Li2CGe (P63/mmc)

This crystal was modelled from Ti2CGe (P63/mmc) by replacing Ti by Li.

Structure relaxed by PBEsol in a DFT program. Relaxed separately: the machine-learned potential MACE-MPA-0.

Computing times, on virtual CPUs of a shared Intel Xeon (Granite Rapids) server
Method | k-points | One run
PBEsol | 14×14×3 | 22 s on 1 CPU
MACE-MPA-0 | n/a | under 1 s on 1 CPU
One run is the wall time to compute the 8-atom cell from scratch, at fixed geometry with those k-points, plus any analysis of its bands, orbitals and charges, which differs between methods.

The cell's proportions changed by 36% as it relaxed. A machine-learned potential finds that this structure, once disturbed, distorts and gains at least 788 meV per atom. The density of states is a broadened average over interpolated bands, and can be 20% or more from the value at the Fermi level itself. PBEsol: This metal's shear constants change too much with the k-mesh or smearing to give. The formation energy's elemental references include diamond-cubic C.

The crystal is hexagonal (P63/mmc). Its primitive cell in POSCAR format:
Li2CGe
1.0
2.7189 0 0
-1.3595 2.3546 0
0 0 15.6501
C Li Ge
2 4 2
Direct
0 0 0.5
0 0 0
0.6667 0.3333 0.5913
0.3333 0.6667 0.4087
0.3333 0.6667 0.0913
0.6667 0.3333 0.9087
0.6667 0.3333 0.25
0.3333 0.6667 0.75

At 0 K, MACE-MPA-0 finds almost no stiffness against one strain. In PBEsol it is unstable against its elements.

Property | Method and value
Formation energy (eV/atom) | PBEsol gives 0.747, MACE-MPA-0 gives 0.737
Volume per atom (Å³) | PBEsol gives 12.52, MACE-MPA-0 gives 12.34
Bulk modulus (GPa) | PBEsol gives 50
Density of states at E_F (states/eV per atom) | PBEsol gives 0.38
Highest phonon at Γ (cm⁻¹) | PBEsol gives 603, MACE-MPA-0 gives 567

It has no band gap in PBEsol, and the states at the Fermi level are mainly C p and Ge p. With 19×19×4 k-points in place of 14×14×3, PBEsol gives a density of states at E_F of 0.34 states/eV per atom.